Relaxed structures from a DFT study of Ga on W's site in WS2 (P63/mmc)

They can include metastable forms and reference structures, such as a clean host or a free molecule. Learned potentials proposed many of the starting structures, and made any amorphous part.

A periodic cell (GaS76W37, charge -3), relaxed in r2SCAN+rVV10:
114
Lattice="-11.0967 -8.2372 0 -12.6819 5.4914 0 -6.341 0 -12.4942" pbc="T T T"
S -15.813 -7.348 -10.893
S -23.766 -4.588 -10.928
S -20.604 -4.58 -10.918
S -14.276 -4.584 -10.918
S -17.441 -4.525 -10.898
S -25.329 -1.853 -10.946
S -9.551 -1.855 -10.945
S -22.18 -1.832 -10.931
S -19.027 -1.789 -10.947
S -15.857 -1.793 -10.948
S -12.701 -1.841 -10.928
S -23.79 0.9 -10.931
S -20.619 0.927 -10.931
S -17.439 0.932 -10.929
S -14.27 0.914 -10.936
S -11.131 0.893 -10.947
S -7.971 0.888 -10.892
S -15.822 3.642 -10.948
S -19.027 3.666 -10.916
Ga -17.439 -6.404 -9.367
W -14.183 -6.419 -9.369
W -25.35 -3.674 -9.369
W -22.184 -3.666 -9.37
W -12.693 -3.674 -9.37
W -19.059 -3.583 -9.37
W -15.821 -3.583 -9.37
W -7.982 -0.988 -9.369
W -23.769 -0.937 -9.37
W -20.6 -0.897 -9.37
W -17.441 -0.896 -9.37
W -14.284 -0.904 -9.369
W -11.117 -0.928 -9.369
W -22.219 1.826 -9.37
W -19.031 1.84 -9.369
W -15.836 1.835 -9.369
W -12.689 1.81 -9.369
W -9.6 1.821 -9.369
W -17.39 4.507 -9.368
S -15.809 -7.35 -7.841
S -20.604 -4.579 -7.821
S -14.276 -4.583 -7.821
S -11.108 -4.592 -7.809
S -17.441 -4.527 -7.843
S -25.327 -1.853 -7.793
S -9.551 -1.856 -7.793
S -22.18 -1.832 -7.809
S -19.027 -1.789 -7.793
S -15.857 -1.793 -7.792
S -12.701 -1.841 -7.811
S -20.619 0.926 -7.808
S -17.439 0.931 -7.811
S -14.27 0.913 -7.803
S -11.132 0.893 -7.792
S -7.973 0.887 -7.844
S -15.821 3.641 -7.791
S -12.669 3.65 -7.811
S -19.027 3.665 -7.821
S -17.436 -6.406 -4.692
S -14.265 -6.406 -4.687
S -11.096 -6.406 -4.681
S -22.194 -3.659 -4.684
S -19.023 -3.66 -4.689
S -15.851 -3.661 -4.689
S -12.68 -3.661 -4.684
S -9.512 -3.662 -4.683
S -20.609 -0.915 -4.683
S -17.438 -0.915 -4.686
S -14.265 -0.915 -4.684
S -11.096 -0.916 -4.686
S -7.926 -0.915 -4.689
S -4.754 -0.914 -4.689
S -19.023 1.83 -4.685
S -15.852 1.831 -4.684
S -12.681 1.833 -4.684
S -9.51 1.832 -4.689
S -14.266 4.578 -4.683
W -12.682 -7.321 -3.12
W -20.607 -4.575 -3.123
W -17.437 -4.576 -3.128
W -14.266 -4.576 -3.123
W -11.096 -4.576 -3.118
W -7.926 -4.576 -3.121
W -22.193 -1.83 -3.118
W -19.023 -1.83 -3.123
W -15.852 -1.831 -3.125
W -12.68 -1.831 -3.121
W -9.51 -1.83 -3.123
W -6.34 -1.829 -3.125
W -17.437 0.916 -3.123
W -14.266 0.916 -3.123
W -11.095 0.916 -3.125
W -7.925 0.916 -3.128
W -4.754 0.916 -3.126
W -15.852 3.663 -3.123
W -12.681 3.663 -3.121
S -14.267 -6.406 -1.559
S -11.097 -6.406 -1.554
S -22.192 -3.66 -1.557
S -19.021 -3.661 -1.562
S -15.853 -3.661 -1.562
S -12.682 -3.661 -1.557
S -9.511 -3.66 -1.557
S -6.34 -3.659 -1.56
S -20.607 -0.915 -1.557
S -17.437 -0.915 -1.562
S -14.267 -0.915 -1.561
S -11.095 -0.914 -1.561
S -7.924 -0.913 -1.564
S -4.756 -0.913 -1.562
S -15.852 1.831 -1.561
S -12.681 1.83 -1.56
S -9.51 1.831 -1.564
S -6.34 1.832 -1.565
S -14.267 4.578 -1.557

A periodic cell (GaS76W37, charge -2, atomic moments summing to 0.9 μB), relaxed in r2SCAN+rVV10:
114
Lattice="-11.0967 -8.2372 0 -12.6819 5.4914 0 -6.341 0 -12.4942" pbc="T T T"
S -15.803 -7.352 -10.905
S -23.758 -4.581 -10.934
S -20.593 -4.579 -10.923
S -14.274 -4.581 -10.925
S -17.438 -4.505 -10.907
S -9.546 -1.852 -10.947
S -25.326 -1.846 -10.946
S -22.178 -1.828 -10.936
S -19.023 -1.78 -10.948
S -15.85 -1.788 -10.947
S -12.695 -1.838 -10.934
S -23.784 0.906 -10.935
S -20.612 0.931 -10.935
S -17.435 0.937 -10.935
S -14.263 0.918 -10.94
S -11.127 0.899 -10.947
S -7.974 0.886 -10.902
S -15.815 3.644 -10.949
S -19.022 3.673 -10.924
Ga -17.42 -6.388 -9.368
W -14.189 -6.416 -9.373
W -25.343 -3.67 -9.374
W -22.178 -3.659 -9.374
W -12.689 -3.67 -9.374
W -19.047 -3.576 -9.374
W -15.822 -3.585 -9.373
W -7.974 -0.975 -9.373
W -23.764 -0.926 -9.374
W -20.602 -0.893 -9.374
W -17.436 -0.888 -9.373
W -14.273 -0.903 -9.373
W -11.114 -0.925 -9.374
W -22.211 1.828 -9.374
W -19.024 1.844 -9.374
W -15.834 1.835 -9.373
W -12.685 1.82 -9.373
W -9.585 1.819 -9.373
W -17.385 4.514 -9.373
S -15.801 -7.353 -7.84
S -20.593 -4.578 -7.824
S -14.274 -4.581 -7.822
S -11.103 -4.586 -7.812
S -17.438 -4.505 -7.839
S -9.546 -1.853 -7.801
S -25.325 -1.846 -7.802
S -22.178 -1.828 -7.812
S -19.023 -1.78 -7.799
S -15.85 -1.788 -7.799
S -12.695 -1.838 -7.813
S -20.612 0.931 -7.812
S -17.435 0.937 -7.812
S -14.264 0.918 -7.807
S -11.127 0.899 -7.8
S -7.976 0.885 -7.842
S -15.815 3.644 -7.798
S -19.022 3.672 -7.823
S -12.661 3.656 -7.813
S -17.437 -6.406 -4.691
S -14.266 -6.406 -4.687
S -11.096 -6.406 -4.683
S -22.193 -3.659 -4.685
S -19.023 -3.66 -4.689
S -15.851 -3.661 -4.689
S -12.68 -3.661 -4.685
S -9.512 -3.662 -4.684
S -20.609 -0.915 -4.684
S -17.438 -0.915 -4.687
S -14.266 -0.915 -4.686
S -11.096 -0.915 -4.687
S -7.926 -0.915 -4.689
S -4.754 -0.914 -4.689
S -19.023 1.831 -4.686
S -15.852 1.831 -4.686
S -12.681 1.832 -4.686
S -9.511 1.831 -4.69
S -14.266 4.578 -4.685
W -12.682 -7.321 -3.122
W -20.607 -4.575 -3.125
W -17.437 -4.576 -3.128
W -14.266 -4.576 -3.125
W -11.096 -4.576 -3.121
W -7.926 -4.576 -3.123
W -22.193 -1.83 -3.121
W -19.023 -1.83 -3.125
W -15.852 -1.831 -3.126
W -12.681 -1.83 -3.124
W -9.51 -1.83 -3.125
W -6.34 -1.829 -3.126
W -17.437 0.916 -3.125
W -14.266 0.916 -3.125
W -11.095 0.916 -3.126
W -7.925 0.916 -3.129
W -4.754 0.916 -3.127
W -15.852 3.662 -3.124
W -12.681 3.663 -3.123
S -14.268 -6.406 -1.561
S -11.097 -6.406 -1.558
S -22.192 -3.661 -1.56
S -19.022 -3.661 -1.564
S -15.852 -3.661 -1.564
S -12.682 -3.661 -1.56
S -9.511 -3.66 -1.56
S -6.34 -3.66 -1.563
S -20.607 -0.915 -1.56
S -17.437 -0.915 -1.564
S -14.267 -0.915 -1.564
S -11.095 -0.914 -1.563
S -7.925 -0.913 -1.565
S -4.755 -0.913 -1.564
S -15.852 1.831 -1.563
S -12.681 1.831 -1.563
S -9.51 1.831 -1.565
S -6.341 1.831 -1.566
S -14.267 4.577 -1.56

A periodic cell (GaS36W17, charge +1), relaxed in HSE06:
54
Lattice="9.5115 0 0 4.7557 8.2372 0 0 0 12.4942" pbc="T T T"
S 4.772 0.892 1.535
S 7.95 6.427 1.488
S 11.083 6.442 1.531
S 1.664 0.846 1.584
S 7.915 0.908 1.604
S 3.12 3.632 1.599
S 6.35 3.655 1.584
S 9.492 3.773 1.581
S 4.755 6.412 1.58
W 3.255 1.756 3.124
W 6.278 1.813 3.117
Ga 9.569 1.869 3.129
W 4.738 4.564 3.119
W 7.865 4.705 3.121
W 11.077 4.693 3.112
W 6.415 7.205 3.117
W 9.501 7.32 3.119
W 12.641 7.271 3.122
S 7.911 0.903 4.64
S 3.117 3.636 4.636
S 1.666 0.845 4.66
S 4.774 0.891 4.705
S 6.349 3.657 4.655
S 9.491 3.776 4.657
S 4.754 6.412 4.657
S 11.082 6.438 4.704
S 7.952 6.425 4.75
S 3.17 1.828 7.821
S 6.339 1.829 7.821
S 9.511 1.83 7.82
S 4.751 4.574 7.822
S 7.925 4.574 7.822
S 11.096 4.575 7.819
S 6.339 7.322 7.824
S 9.511 7.325 7.823
S 12.682 7.322 7.82
W 1.589 0.92 9.368
W 4.76 0.921 9.369
W 7.931 0.92 9.368
W 3.173 3.664 9.368
W 6.344 3.664 9.368
W 9.516 3.665 9.367
W 4.758 6.41 9.368
W 7.931 6.411 9.368
W 11.102 6.41 9.367
S 3.169 1.83 10.916
S 6.34 1.83 10.915
S 9.511 1.83 10.915
S 4.751 4.574 10.914
S 7.926 4.575 10.912
S 11.095 4.576 10.914
S 6.339 7.322 10.914
S 9.514 7.321 10.912
S 12.68 7.321 10.914

A periodic cell (GaS36W17, net moment 1 μB), relaxed in HSE06:
54
Lattice="9.5115 0 0 4.7557 8.2372 0 0 0 12.4942" pbc="T T T"
S 4.758 0.901 1.545
S 7.956 6.424 1.51
S 11.08 6.422 1.537
S 1.644 0.859 1.585
S 7.888 0.89 1.596
S 3.154 3.655 1.588
S 6.355 3.658 1.585
S 9.495 3.742 1.587
S 4.76 6.425 1.581
W 3.235 1.799 3.118
W 6.275 1.809 3.119
Ga 9.54 1.856 3.127
W 4.755 4.581 3.118
W 7.893 4.684 3.119
W 11.1 4.658 3.118
W 6.413 7.238 3.117
W 9.505 7.319 3.118
W 12.629 7.265 3.118
S 7.885 0.888 4.645
S 3.154 3.655 4.647
S 1.645 0.857 4.652
S 4.758 0.9 4.692
S 6.354 3.657 4.652
S 9.495 3.746 4.654
S 4.761 6.425 4.655
S 7.955 6.425 4.725
S 11.08 6.421 4.699
S 3.17 1.83 7.82
S 6.341 1.83 7.82
S 9.511 1.83 7.819
S 4.754 4.576 7.821
S 7.925 4.575 7.821
S 11.096 4.575 7.82
S 6.34 7.322 7.822
S 9.512 7.324 7.823
S 12.682 7.322 7.82
W 1.589 0.92 9.369
W 4.76 0.921 9.369
W 7.931 0.92 9.368
W 3.174 3.664 9.369
W 6.345 3.664 9.369
W 9.516 3.664 9.368
W 4.759 6.41 9.369
W 7.93 6.41 9.369
W 11.102 6.41 9.368
S 3.169 1.83 10.917
S 6.341 1.83 10.917
S 9.511 1.83 10.918
S 4.755 4.575 10.916
S 7.926 4.575 10.915
S 11.096 4.575 10.916
S 6.34 7.322 10.916
S 9.513 7.322 10.915
S 12.681 7.322 10.917

A periodic cell (GaS36W17, charge -1), relaxed in HSE06:
54
Lattice="9.5115 0 0 4.7557 8.2372 0 0 0 12.4942" pbc="T T T"
S 7.965 6.421 1.521
S 11.074 6.399 1.544
S 1.632 0.863 1.596
S 4.741 0.911 1.555
S 7.867 0.877 1.6
S 3.185 3.675 1.572
S 6.36 3.662 1.58
S 9.493 3.719 1.599
S 4.762 6.441 1.586
W 6.261 1.824 3.119
Ga 9.531 1.848 3.127
W 3.216 1.852 3.118
W 4.77 4.592 3.118
W 11.132 4.615 3.119
W 7.903 4.671 3.118
W 6.429 7.252 3.117
W 9.504 7.313 3.118
W 12.613 7.254 3.118
S 1.633 0.861 4.641
S 7.864 0.874 4.64
S 9.493 3.722 4.641
S 4.763 6.441 4.649
S 4.74 0.91 4.682
S 3.186 3.675 4.664
S 6.36 3.662 4.656
S 7.963 6.422 4.714
S 11.075 6.398 4.692
S 3.169 1.831 7.82
S 6.341 1.83 7.819
S 9.511 1.83 7.819
S 4.755 4.576 7.821
S 7.926 4.575 7.82
S 11.096 4.575 7.82
S 6.34 7.322 7.821
S 9.512 7.324 7.822
S 12.681 7.323 7.819
W 1.589 0.92 9.369
W 4.76 0.921 9.369
W 7.931 0.92 9.368
W 3.174 3.665 9.369
W 6.346 3.664 9.369
W 9.516 3.664 9.368
W 4.76 6.412 9.368
W 7.93 6.411 9.369
W 11.102 6.41 9.368
S 3.169 1.83 10.918
S 6.341 1.829 10.918
S 9.511 1.83 10.918
S 4.756 4.576 10.916
S 7.926 4.575 10.916
S 11.096 4.575 10.917
S 6.34 7.322 10.917
S 9.513 7.322 10.915
S 12.681 7.322 10.918

A periodic cell (GaS36W17, charge -2, net moment 1 μB), relaxed in HSE06:
54
Lattice="9.5115 0 0 4.7557 8.2372 0 0 0 12.4942" pbc="T T T"
S 4.753 0.908 1.542
S 7.955 6.419 1.539
S 11.081 6.409 1.542
S 1.626 0.877 1.594
S 7.885 0.892 1.604
S 3.173 3.667 1.576
S 6.348 3.669 1.579
S 9.497 3.712 1.594
S 4.763 6.423 1.587
W 3.229 1.833 3.118
W 6.263 1.827 3.118
Ga 9.538 1.854 3.124
W 4.758 4.581 3.118
W 7.9 4.648 3.118
W 11.122 4.626 3.118
W 6.409 7.265 3.118
W 9.509 7.319 3.118
W 12.624 7.26 3.118
S 1.629 0.874 4.644
S 7.884 0.889 4.636
S 9.498 3.712 4.644
S 4.753 0.907 4.695
S 3.173 3.667 4.66
S 6.348 3.668 4.656
S 4.764 6.423 4.651
S 7.955 6.419 4.697
S 11.082 6.408 4.694
S 3.169 1.83 7.818
S 6.342 1.83 7.818
S 9.511 1.831 7.817
S 4.755 4.576 7.819
S 7.926 4.575 7.819
S 11.096 4.575 7.818
S 6.34 7.322 7.819
S 9.512 7.324 7.82
S 12.682 7.324 7.818
W 1.589 0.919 9.368
W 4.76 0.921 9.369
W 7.931 0.919 9.368
W 3.173 3.664 9.369
W 6.345 3.664 9.369
W 9.515 3.664 9.369
W 4.759 6.411 9.368
W 7.929 6.41 9.369
W 11.102 6.41 9.368
S 3.169 1.83 10.92
S 6.342 1.829 10.92
S 9.511 1.83 10.92
S 4.755 4.576 10.919
S 7.926 4.575 10.918
S 11.096 4.575 10.919
S 6.34 7.323 10.919
S 9.513 7.322 10.918
S 12.682 7.323 10.919

A periodic cell (GaS36W17, charge -3), relaxed in HSE06:
54
Lattice="9.5115 0 0 4.7557 8.2372 0 0 0 12.4942" pbc="T T T"
S 4.765 0.901 1.515
S 11.089 6.425 1.523
S 1.616 0.887 1.59
S 7.9 0.899 1.592
S 3.156 3.652 1.575
S 6.339 3.668 1.57
S 9.505 3.71 1.582
S 4.762 6.397 1.573
S 7.94 6.418 1.552
W 3.244 1.8 3.111
W 6.258 1.823 3.109
Ga 9.521 1.84 3.111
W 4.745 4.566 3.11
W 7.903 4.625 3.107
W 11.106 4.648 3.108
W 6.37 7.271 3.112
W 9.519 7.328 3.11
W 12.64 7.252 3.112
S 1.621 0.883 4.636
S 7.9 0.895 4.63
S 3.155 3.654 4.644
S 6.341 3.669 4.646
S 9.505 3.704 4.632
S 4.766 0.901 4.705
S 4.761 6.395 4.651
S 7.942 6.415 4.667
S 11.088 6.423 4.697
S 3.171 1.829 7.802
S 6.343 1.828 7.802
S 9.512 1.831 7.801
S 4.756 4.575 7.802
S 7.926 4.574 7.804
S 11.096 4.575 7.803
S 6.34 7.321 7.803
S 9.513 7.322 7.804
S 12.682 7.324 7.801
W 1.589 0.918 9.354
W 4.761 0.919 9.355
W 7.931 0.919 9.355
W 3.174 3.663 9.355
W 6.345 3.662 9.355
W 9.516 3.664 9.356
W 4.759 6.41 9.355
W 7.929 6.41 9.355
W 11.102 6.41 9.355
S 3.169 1.829 10.908
S 6.343 1.828 10.91
S 9.513 1.829 10.908
S 4.756 4.575 10.908
S 7.925 4.574 10.906
S 11.097 4.576 10.907
S 6.34 7.323 10.907
S 9.513 7.322 10.906
S 12.682 7.324 10.908

A periodic cell (GaS36W17, charge -1, net moment 2 μB), relaxed in HSE06:
54
Lattice="9.5115 0 0 4.7557 8.2372 0 0 0 12.4942" pbc="T T T"
S 4.768 0.895 1.526
S 7.947 6.424 1.532
S 11.084 6.433 1.529
S 1.638 0.879 1.591
S 7.894 0.897 1.601
S 3.144 3.648 1.596
S 6.35 3.663 1.586
S 9.507 3.734 1.589
S 4.76 6.41 1.584
W 3.255 1.783 3.119
W 6.265 1.811 3.119
Ga 9.536 1.854 3.124
W 4.748 4.57 3.119
W 7.896 4.66 3.119
W 11.098 4.675 3.118
W 6.39 7.254 3.119
W 9.514 7.327 3.119
W 12.634 7.264 3.119
S 1.64 0.878 4.647
S 7.893 0.895 4.639
S 3.144 3.648 4.641
S 9.507 3.735 4.65
S 4.768 0.894 4.711
S 6.35 3.663 4.65
S 4.76 6.409 4.654
S 7.947 6.423 4.705
S 11.084 6.432 4.708
S 3.17 1.83 7.819
S 6.342 1.83 7.819
S 9.511 1.831 7.818
S 4.755 4.575 7.819
S 7.926 4.575 7.82
S 11.096 4.575 7.819
S 6.34 7.322 7.82
S 9.511 7.323 7.822
S 12.682 7.323 7.819
W 1.589 0.919 9.368
W 4.76 0.921 9.369
W 7.931 0.92 9.368
W 3.173 3.664 9.368
W 6.345 3.664 9.368
W 9.515 3.664 9.368
W 4.759 6.41 9.368
W 7.929 6.41 9.368
W 11.102 6.41 9.368
S 3.169 1.83 10.918
S 6.342 1.83 10.918
S 9.511 1.83 10.918
S 4.755 4.575 10.917
S 7.926 4.575 10.916
S 11.096 4.575 10.917
S 6.34 7.322 10.917
S 9.512 7.321 10.915
S 12.682 7.323 10.917

A periodic cell (GaS36W17, charge +1), relaxed in DD-RSH-CAM:
54
Lattice="9.5115 0 0 4.7557 8.2372 0 0 0 12.4942" pbc="T T T"
S 4.771 0.895 1.538
S 7.95 6.427 1.488
S 11.085 6.44 1.534
S 1.663 0.845 1.577
S 7.915 0.908 1.599
S 3.124 3.634 1.593
S 6.349 3.657 1.578
S 9.491 3.772 1.574
S 4.756 6.411 1.574
W 3.247 1.763 3.125
W 6.282 1.817 3.117
Ga 9.57 1.869 3.129
W 4.738 4.565 3.119
W 7.866 4.701 3.122
W 11.078 4.683 3.111
W 6.413 7.208 3.116
W 9.5 7.319 3.119
W 12.647 7.273 3.122
S 7.912 0.903 4.646
S 3.121 3.639 4.643
S 1.665 0.844 4.667
S 4.774 0.894 4.703
S 6.349 3.659 4.661
S 9.49 3.775 4.664
S 4.755 6.411 4.663
S 11.084 6.436 4.701
S 7.952 6.424 4.75
S 3.169 1.828 7.819
S 6.339 1.829 7.819
S 9.51 1.829 7.818
S 4.751 4.573 7.82
S 7.924 4.574 7.82
S 11.095 4.574 7.817
S 6.339 7.321 7.822
S 9.511 7.325 7.821
S 12.681 7.321 7.818
W 1.589 0.919 9.368
W 4.759 0.921 9.369
W 7.932 0.92 9.368
W 3.173 3.664 9.368
W 6.344 3.664 9.368
W 9.516 3.665 9.367
W 4.758 6.41 9.368
W 7.931 6.412 9.368
W 11.102 6.409 9.366
S 3.168 1.83 10.919
S 6.34 1.83 10.917
S 9.51 1.83 10.917
S 4.751 4.573 10.916
S 7.925 4.574 10.914
S 11.094 4.576 10.917
S 6.338 7.322 10.916
S 9.514 7.32 10.914
S 12.679 7.321 10.916

A periodic cell (GaS36W17, net moment 1 μB), relaxed in DD-RSH-CAM:
54
Lattice="9.5115 0 0 4.7557 8.2372 0 0 0 12.4942" pbc="T T T"
S 4.758 0.902 1.543
S 7.956 6.425 1.508
S 11.081 6.422 1.536
S 1.646 0.857 1.58
S 7.887 0.89 1.591
S 3.155 3.656 1.584
S 6.356 3.658 1.58
S 9.495 3.745 1.582
S 4.761 6.425 1.576
W 3.232 1.8 3.118
W 6.277 1.812 3.118
Ga 9.54 1.856 3.127
W 4.756 4.581 3.118
W 7.892 4.683 3.119
W 11.1 4.656 3.118
W 6.412 7.237 3.117
W 9.505 7.319 3.118
W 12.632 7.266 3.118
S 1.647 0.856 4.657
S 4.758 0.901 4.693
S 7.884 0.887 4.65
S 3.155 3.655 4.651
S 6.355 3.658 4.657
S 9.495 3.748 4.659
S 4.761 6.425 4.66
S 7.956 6.425 4.728
S 11.081 6.421 4.7
S 3.169 1.83 7.818
S 6.34 1.829 7.817
S 9.511 1.83 7.816
S 4.754 4.575 7.818
S 7.925 4.575 7.819
S 11.096 4.575 7.817
S 6.339 7.322 7.819
S 9.512 7.324 7.82
S 12.681 7.322 7.818
W 1.589 0.92 9.369
W 4.76 0.921 9.369
W 7.931 0.92 9.368
W 3.174 3.664 9.369
W 6.345 3.664 9.369
W 9.515 3.664 9.368
W 4.759 6.41 9.369
W 7.93 6.41 9.369
W 11.102 6.41 9.368
S 3.169 1.83 10.92
S 6.341 1.829 10.92
S 9.511 1.83 10.92
S 4.754 4.575 10.919
S 7.925 4.574 10.918
S 11.095 4.575 10.919
S 6.339 7.322 10.919
S 9.512 7.322 10.917
S 12.681 7.322 10.919

A periodic cell (GaS36W17, charge -1), relaxed in DD-RSH-CAM:
54
Lattice="9.5115 0 0 4.7557 8.2372 0 0 0 12.4942" pbc="T T T"
S 7.964 6.422 1.522
S 11.076 6.4 1.543
S 1.632 0.862 1.59
S 4.742 0.912 1.554
S 7.868 0.877 1.594
S 3.185 3.675 1.57
S 6.36 3.662 1.576
S 9.493 3.721 1.594
S 4.763 6.44 1.581
W 3.214 1.85 3.118
W 6.265 1.825 3.119
Ga 9.531 1.848 3.127
W 4.77 4.591 3.118
W 11.13 4.615 3.119
W 7.905 4.667 3.118
W 6.425 7.255 3.117
W 9.505 7.314 3.118
W 12.617 7.256 3.118
S 1.633 0.86 4.646
S 7.865 0.875 4.647
S 9.494 3.724 4.647
S 4.742 0.911 4.683
S 3.185 3.674 4.666
S 6.36 3.662 4.66
S 4.764 6.439 4.654
S 7.963 6.422 4.713
S 11.076 6.399 4.694
S 3.169 1.83 7.817
S 6.341 1.829 7.817
S 9.51 1.83 7.816
S 4.755 4.576 7.818
S 7.926 4.575 7.818
S 11.095 4.575 7.817
S 6.339 7.322 7.818
S 9.512 7.324 7.82
S 12.681 7.322 7.817
W 1.589 0.919 9.369
W 4.76 0.922 9.369
W 7.931 0.919 9.368
W 3.174 3.664 9.369
W 6.345 3.664 9.369
W 9.515 3.664 9.368
W 4.76 6.411 9.368
W 7.93 6.411 9.369
W 11.102 6.41 9.368
S 3.168 1.83 10.921
S 6.341 1.829 10.921
S 9.51 1.829 10.921
S 4.755 4.575 10.919
S 7.925 4.574 10.919
S 11.096 4.574 10.919
S 6.34 7.322 10.919
S 9.513 7.322 10.918
S 12.681 7.322 10.92

A periodic cell (GaS36W17, charge -2, net moment 1 μB), relaxed in DD-RSH-CAM:
54
Lattice="9.5115 0 0 4.7557 8.2372 0 0 0 12.4942" pbc="T T T"
S 4.753 0.909 1.54
S 7.955 6.42 1.539
S 11.083 6.41 1.54
S 1.626 0.876 1.589
S 7.886 0.892 1.598
S 3.172 3.666 1.575
S 6.349 3.668 1.577
S 9.498 3.714 1.588
S 4.764 6.423 1.583
W 3.227 1.831 3.118
W 6.265 1.826 3.118
Ga 9.537 1.854 3.124
W 4.758 4.581 3.118
W 7.903 4.648 3.118
W 11.12 4.626 3.118
W 6.406 7.267 3.119
W 9.51 7.32 3.118
W 12.626 7.262 3.119
S 1.629 0.874 4.65
S 7.885 0.889 4.642
S 4.754 0.908 4.697
S 3.173 3.667 4.662
S 6.35 3.668 4.659
S 9.498 3.714 4.65
S 4.764 6.422 4.654
S 7.955 6.42 4.698
S 11.083 6.409 4.696
S 3.169 1.83 7.815
S 6.341 1.829 7.815
S 9.511 1.831 7.814
S 4.755 4.576 7.816
S 7.926 4.575 7.816
S 11.095 4.575 7.815
S 6.339 7.322 7.816
S 9.511 7.323 7.817
S 12.681 7.323 7.815
W 1.589 0.919 9.368
W 4.76 0.921 9.369
W 7.931 0.919 9.368
W 3.173 3.664 9.369
W 6.345 3.664 9.369
W 9.515 3.664 9.369
W 4.759 6.411 9.368
W 7.929 6.41 9.368
W 11.102 6.41 9.368
S 3.168 1.829 10.922
S 6.342 1.829 10.923
S 9.511 1.829 10.923
S 4.755 4.575 10.921
S 7.925 4.574 10.921
S 11.096 4.575 10.922
S 6.34 7.322 10.921
S 9.512 7.321 10.919
S 12.681 7.323 10.922

A periodic cell (GaS36W17, charge -3), relaxed in DD-RSH-CAM:
54
Lattice="9.5115 0 0 4.7557 8.2372 0 0 0 12.4942" pbc="T T T"
S 4.765 0.902 1.513
S 11.09 6.425 1.521
S 1.616 0.887 1.584
S 7.9 0.899 1.587
S 3.155 3.652 1.573
S 6.34 3.668 1.568
S 9.505 3.712 1.577
S 4.762 6.398 1.572
S 7.941 6.418 1.55
W 3.243 1.799 3.111
W 6.259 1.821 3.109
Ga 9.522 1.841 3.111
W 4.746 4.567 3.11
W 7.905 4.626 3.107
W 11.104 4.648 3.108
W 6.372 7.273 3.113
W 9.518 7.328 3.11
W 12.639 7.253 3.112
S 1.622 0.883 4.642
S 7.9 0.895 4.636
S 3.154 3.653 4.646
S 6.342 3.669 4.647
S 9.505 3.705 4.637
S 4.766 0.901 4.707
S 4.761 6.396 4.653
S 7.942 6.416 4.669
S 11.089 6.423 4.699
S 3.17 1.829 7.799
S 6.343 1.827 7.799
S 9.512 1.831 7.799
S 4.756 4.575 7.799
S 7.926 4.574 7.801
S 11.096 4.575 7.8
S 6.339 7.321 7.801
S 9.512 7.322 7.801
S 12.682 7.324 7.798
W 1.589 0.918 9.354
W 4.761 0.919 9.355
W 7.931 0.919 9.355
W 3.174 3.663 9.355
W 6.344 3.661 9.355
W 9.515 3.664 9.356
W 4.758 6.41 9.355
W 7.929 6.41 9.355
W 11.102 6.41 9.355
S 3.169 1.828 10.911
S 6.343 1.827 10.913
S 9.513 1.829 10.911
S 4.756 4.575 10.911
S 7.924 4.574 10.909
S 11.096 4.575 10.91
S 6.34 7.322 10.91
S 9.513 7.321 10.909
S 12.682 7.324 10.911

A periodic cell (GaS36W17, charge -1, net moment 2 μB), relaxed in DD-RSH-CAM:
54
Lattice="9.5115 0 0 4.7557 8.2372 0 0 0 12.4942" pbc="T T T"
S 4.768 0.896 1.525
S 7.947 6.424 1.531
S 11.085 6.433 1.528
S 1.639 0.879 1.585
S 7.895 0.898 1.595
S 3.144 3.648 1.593
S 6.35 3.663 1.583
S 9.507 3.735 1.583
S 4.76 6.41 1.58
W 3.253 1.783 3.119
W 6.267 1.812 3.119
Ga 9.536 1.855 3.124
W 4.748 4.57 3.119
W 7.897 4.659 3.119
W 11.097 4.673 3.118
W 6.389 7.256 3.119
W 9.514 7.327 3.119
W 12.636 7.266 3.119
S 7.894 0.895 4.645
S 3.144 3.648 4.644
S 1.641 0.877 4.654
S 4.768 0.895 4.712
S 6.35 3.663 4.654
S 9.507 3.736 4.656
S 4.76 6.409 4.657
S 7.947 6.423 4.706
S 11.085 6.432 4.709
S 3.169 1.83 7.816
S 6.341 1.83 7.816
S 9.511 1.83 7.815
S 4.754 4.575 7.817
S 7.925 4.575 7.817
S 11.095 4.575 7.816
S 6.339 7.322 7.817
S 9.511 7.323 7.819
S 12.682 7.323 7.816
W 1.588 0.919 9.368
W 4.76 0.921 9.369
W 7.931 0.92 9.368
W 3.173 3.664 9.368
W 6.345 3.664 9.368
W 9.515 3.664 9.368
W 4.759 6.41 9.368
W 7.929 6.41 9.368
W 11.102 6.41 9.368
S 3.168 1.829 10.921
S 6.342 1.829 10.921
S 9.511 1.83 10.921
S 4.754 4.575 10.92
S 7.925 4.574 10.919
S 11.096 4.575 10.92
S 6.339 7.322 10.919
S 9.512 7.321 10.917
S 12.682 7.322 10.92
